Crystal record: Ta2WVSe8 (P3m1)

This crystal was built from Ta2WVS8 (P3m1; itself made from WS2 by substitution) by replacing S by Se.

We optimised the atoms and lattice with plane-wave r2SCAN+rVV10 in VASP, keeping the symmetry. We then ran the hybrid HSE06 (VASP) on the result.

Computing times, on virtual CPUs of a shared Intel Xeon server
Method | k-points | One run
r2SCAN+rVV10 (VASP) | 10×10×1 | not given
HSE06 (VASP) | 10×10×1 | not given
PBEsol+DMFT (w2dynamics) | 12×12×2 | 11 min on 8 CPUs
One run is the wall time to compute the 12-atom cell from scratch, at fixed geometry with those k-points, plus any analysis of its bands, orbitals and charges, which differs between methods. HSE06 (VASP) takes its exact exchange from every second k-point along each axis. DMFT's k-points and times are for primitive cells, which can have fewer atoms, and one run covers its bands and all the iterations of its loop.

In a related crystal, the spin moment per atom and density of states within 0.4 eV of E_F still moved on a denser k-mesh. r2SCAN+rVV10 tends to overstate a metal's moments. HSE06 tends to make a metal's bands too wide and its moments too large, so a GGA is often nearer to measurement. The density of states is a broadened average over interpolated bands, and can be 20% or more from the value at the Fermi level itself. The spins were started parallel, and another order may lie lower.

data_Ta2WVSe8
_symmetry_space_group_name_H-M 'P3m1'
_symmetry_Int_Tables_number 156
_cell_length_a 3.393
_cell_length_b 3.393
_cell_length_c 25.985
_cell_angle_alpha 90
_cell_angle_beta 90
_cell_angle_gamma 120
loop_
_atom_site_label
_atom_site_fract_x
_atom_site_fract_y
_atom_site_fract_z
Se1 0.3333 0.6667 0.311
Se2 0.6667 0.3333 0.0584
Se3 0.3333 0.6667 0.4406
Se4 0.6667 0.3333 0.188
Se5 0.3333 0.6667 0.8137
Se6 0.6667 0.3333 0.564
Se7 0.3333 0.6667 0.9345
Se8 0.6667 0.3333 0.6899
V1 0.6667 0.3333 0.8741
Ta1 0.3333 0.6667 0.1231
Ta2 0.6667 0.3333 0.3758
W1 0.3333 0.6667 0.6269

Property | Method and value
Formation energy (eV/atom) | r2SCAN+rVV10 gives −0.812
Spin moment per atom (μB) | r2SCAN+rVV10 gives 0.08, HSE06 gives 0.09
Volume per atom (Å³) | r2SCAN+rVV10 gives 21.59
Density of states within 0.4 eV of E_F (states/eV per atom) | r2SCAN+rVV10 gives 0.40, HSE06 gives 0.28

It has no band gap in r2SCAN+rVV10, and the states at the Fermi level are mainly Ta d and Se p. It has none in HSE06 either. Dynamical mean-field theory (PBEsol+DMFT in w2dynamics; U = 4.9 eV and J = 0.64 eV on V d; a static U of 3 eV on Se p) describes the paramagnet at 600 K. Such results depend on U and J, and some true Mott insulators stay metals. The paramagnet is a Fermi liquid. It has a mass enhancement of 1.3 and no large unscreened d moment.